Relaxed structures: TaS2

The amount of Gd in TaS2 was varied, by putting it in place of one Ta atom in cells of 24 and 12 atoms. In each cell the atoms and the lattice relaxed.

Gd substituting for Ta in TaS2 (P63/mmc), 12.5% Gd, spin-polarized, relaxed in rVV10:
{"group": "P-6m2", "cell": {"a": 6.859, "c": 12.122}, "sites": [["Gd", "1a", 0, 0, 0], ["S", "2h", "1/3", "2/3", 0.3757], ["S", "2i", "2/3", "1/3", 0.1238], ["S", "6n", 0.1778, 0.3556, 0.1353], ["S", "6n", 0.3306, 0.1653, 0.3706], ["Ta", "1b", 0, 0, 0.5], ["Ta", "3j", 0.0216, 0.5108, 0], ["Ta", "3k", 0.5055, 0.011, 0.5]]}

Gd substituting for Ta in TaS2 (P63/mmc), 12.5% Gd, spin-polarized, relaxed in r2SCAN+D3(BJ):
{"group": "P-6m2", "cell": {"a": 6.776, "c": 12.127}, "sites": [["Gd", "1a", 0, 0, 0], ["S", "2h", "1/3", "2/3", 0.376], ["S", "2i", "2/3", "1/3", 0.1218], ["S", "6n", 0.1778, 0.3556, 0.1335], ["S", "6n", 0.332, 0.166, 0.3729], ["Ta", "1b", 0, 0, 0.5], ["Ta", "3j", 0.0232, 0.5116, 0], ["Ta", "3k", 0.5032, 0.0064, 0.5]]}

Gd substituting for Ta in TaS2 (P63/mmc), 25% Gd, spin-polarized, relaxed in rVV10:
12
Lattice="3.4357 0 0 -1.7179 2.9754 0 0 0 24.5152" pbc="T T T"
S 0 1.984 1.227
Gd 0 0 3.064
S 0 1.984 4.901
S 1.718 0.992 7.757
Ta 0 0 9.305
S 1.718 0.992 10.864
S 0 1.984 13.77
Ta 0 0 15.322
S 0 1.984 16.874
S 1.718 0.992 19.78
Ta 0 0 21.339
S 1.718 0.992 22.887

Gd substituting for Ta in TaS2 (P63/mmc), 25% Gd, spin-polarized, relaxed in r2SCAN+D3(BJ) (doubtful):
12
Lattice="3.397 0 0 -1.6985 2.9419 0 0 0 24.5061" pbc="T T T"
S 0 1.961 1.248
Gd 0 0 3.063
S 0 1.961 4.879
S 1.698 0.981 7.748
Ta 0 0 9.273
S 1.698 0.981 10.814
S 0 1.961 13.785
Ta 0 0 15.316
S 0 1.961 16.848
S 1.698 0.981 19.819
Ta 0 0 21.359
S 1.698 0.981 22.884
